Relaxed structures: BaBi2Al2O7

In BaBi2Al2O7, every Al atom was replaced by Sc, Ga or In. Each began in the structure of BaBi2Al2O7, and the atoms and the lattice relaxed within its symmetry.

BaBi2Sc2O7 (R32), relaxed in PBEsol (VASP):
{"group": "R32", "cell": {"a": 5.817, "c": 24.543}, "sites": [["Ba", "3a", 0, 0, 0], ["Bi", "6c", 0, 0, 0.222], ["O", "3b", 0, 0, 0.5], ["O", "18f", 0.0163, 0.3784, 0.9334], ["Sc", "6c", 0, 0, 0.4217]]}

BaBi2Sc2O7 (R32), relaxed in r2SCAN (VASP):
{"group": "R32", "cell": {"a": 5.851, "c": 24.706}, "sites": [["Ba", "3a", 0, 0, 0], ["Bi", "6c", 0, 0, 0.2221], ["O", "3b", 0, 0, 0.5], ["O", "18f", 0.0175, 0.3826, 0.9332], ["Sc", "6c", 0, 0, 0.4218]]}

BaBi2Ga2O7 (R32), unstable to distortion according to a learned potential, relaxed in PBEsol (VASP):
{"group": "R32", "cell": {"a": 5.56, "c": 24.655}, "sites": [["Ba", "3a", 0, 0, 0], ["Bi", "6c", 0, 0, 0.2182], ["Ga", "6c", 0, 0, 0.426], ["O", "3b", 0, 0, 0.5], ["O", "18f", 0.0015, 0.3783, 0.9314]]}

BaBi2Ga2O7 (R32), unstable to distortion according to a learned potential, relaxed in r2SCAN (VASP):
{"group": "R32", "cell": {"a": 5.59, "c": 24.752}, "sites": [["Ba", "3a", 0, 0, 0], ["Bi", "6c", 0, 0, 0.2183], ["Ga", "6c", 0, 0, 0.4263], ["O", "3b", 0, 0, 0.5], ["O", "18f", 0.0017, 0.383, 0.9312]]}

BaBi2In2O7 (R32), unstable to distortion according to a learned potential, relaxed in PBEsol (VASP):
{"group": "R32", "cell": {"a": 5.822, "c": 25.482}, "sites": [["Ba", "3a", 0, 0, 0], ["Bi", "6c", 0, 0, 0.2242], ["In", "6c", 0, 0, 0.421], ["O", "3b", 0, 0, 0.5], ["O", "18f", 0.0177, 0.3084, 0.2688]]}

BaBi2In2O7 (R32), unstable to distortion according to a learned potential, relaxed in r2SCAN (VASP):
{"group": "R32", "cell": {"a": 5.851, "c": 25.532}, "sites": [["Ba", "3a", 0, 0, 0], ["Bi", "6c", 0, 0, 0.2241], ["In", "6c", 0, 0, 0.4211], ["O", "3b", 0, 0, 0.5], ["O", "18f", 0.0216, 0.3081, 0.2684]]}

BaBi2Ga2O7 (R32), held on the lattice of BaBi2Al2O7, relaxed in HSE06 (VASP):
{"group": "R32", "cell": {"a": 5.524, "c": 24.258}, "sites": [["Ba", "3a", 0, 0, 0], ["Bi", "6c", 0, 0, 0.2174], ["Ga", "6c", 0, 0, 0.4254], ["O", "3b", 0, 0, 0.5], ["O", "18f", 0.0041, 0.3823, 0.9312]]}

BaBi2Ga2O7 (R32), held on the lattice of BaBi2Al2O7, relaxed in PBEsol (VASP):
{"group": "R32", "cell": {"a": 5.503, "c": 24.112}, "sites": [["Ba", "3a", 0, 0, 0], ["Bi", "6c", 0, 0, 0.216], ["Ga", "6c", 0, 0, 0.4247], ["O", "3b", 0, 0, 0.5], ["O", "18f", 0.0052, 0.3781, 0.9316]]}

BaBi2Ga2O7 (R32), held on the lattice of BaBi2Al2O7, relaxed in r2SCAN (VASP):
{"group": "R32", "cell": {"a": 5.525, "c": 24.14}, "sites": [["Ba", "3a", 0, 0, 0], ["Bi", "6c", 0, 0, 0.2161], ["Ga", "6c", 0, 0, 0.4247], ["O", "3b", 0, 0, 0.5], ["O", "18f", 0.0056, 0.3824, 0.9314]]}
